Computed properties of CsRhS2 (R3m)

This crystal was derived from CsIrS2 (R3m) by replacing Ir by Rh.

How was it computed?
Our DFT code relaxed the cell in r2SCAN, with our DFT code's soft PAW datasets, plane waves to 500 eV, Gaussian smearing of 0.1 eV. A copy was also relaxed with the hybrid HSE06 (our DFT code) and PBEsol (our DFT code).

Computing times, on virtual CPUs of a shared AMD EPYC server
Method | k-points | One run
r2SCAN (our DFT code) | 11×11×11 | 80 s on 1 CPU
r2SCAN (VASP) | 11×11×11 | not given
PBEsol (our DFT code) | 11×11×11 | 42 s on 1 CPU
r2SCAN+rVV10 (our DFT code) | 11×11×11 | 54 s on 1 CPU
MVS (VASP) | 11×11×11 | not given
DD-r2SCANH (VASP) | 6×6×6 | not given
HSE06 (our DFT code) | 10×10×10 | 42 s on 8 CPUs
RPA@PBEsol (VASP) | n/a | not given
PBEsol+DMFT (w2dynamics) | 10×10×10 | not given
One run is the wall time to compute the 4-atom cell from scratch, at fixed geometry with those k-points, plus any analysis of its bands, orbitals and charges, which differs between methods. One run of DD-r2SCANH (VASP) leaves out the run for its permittivity. The RPA's time for a cell covers about twenty starts of its program, on the primitive cell and several k-meshes, which count as one run. DMFT's k-points and times are for primitive cells, which can have fewer atoms, and one run covers its bands and all the iterations of its loop.

The formation energy's elemental references include the S8 molecule.

Where are the atoms?
The crystal is trigonal (R3m). Its primitive cell in extended XYZ format, in Å:
4
Lattice="-1.8659 3.2319 0 1.8659 3.2319 0 -1.8659 -1.0773 -7.4765" pbc="T T T"
S -1.866 1.077 -4.933
S 0 2.155 -2.687
Cs -1.866 3.232 -0.016
Rh -1.866 3.232 -3.824

What does the calculation predict?
Property | Method and value
Band gap (eV) | r2SCAN gives 1.36, HSE06 gives 2.23, PBEsol gives 1.06
Formation energy (eV/atom) | r2SCAN gives −0.887, HSE06 gives −0.882, PBEsol gives −0.797
Volume per atom (Å³) | r2SCAN gives 22.54, HSE06 gives 22.26, PBEsol gives 21.66
Bulk modulus (GPa) | r2SCAN gives 69, HSE06 gives 70, PBEsol gives 71
Harmonic-mean electron mass (m_e) | r2SCAN gives 0.523, HSE06 gives 0.456, PBEsol gives 0.487
Harmonic-mean hole mass (m_e) | r2SCAN gives 1.24, HSE06 gives 1.14, PBEsol gives 1.23

In r2SCAN the gap is indirect; the valence edge is mainly Rh d and S p. Dynamical mean-field theory (PBEsol+DMFT in w2dynamics; U = 4.5 eV and J = 0.67 eV on Rh d; a static U of 3 eV on S p) describes the paramagnet at 600 K. Such results depend on U and J, and a gap is typically 0.6 eV off. The paramagnet is an insulator, whose states are 50% Rh d just below the gap and 47% just above. It has a gap of about 1.5 eV and no large unscreened d moment.

What is known of its stability?
At 0 K, PBEsol finds no imaginary vibration at the zone centre. The RPA's numerical error is about 5 meV per atom in a crystal with a clear gap and 15 in one without, or at times three times that, so it doesn't resolve smaller differences. In RPA@PBEsol (VASP), at the r2SCAN geometry and so with some strain energy, this crystal's formation energy from the elements is −0.892 eV/atom.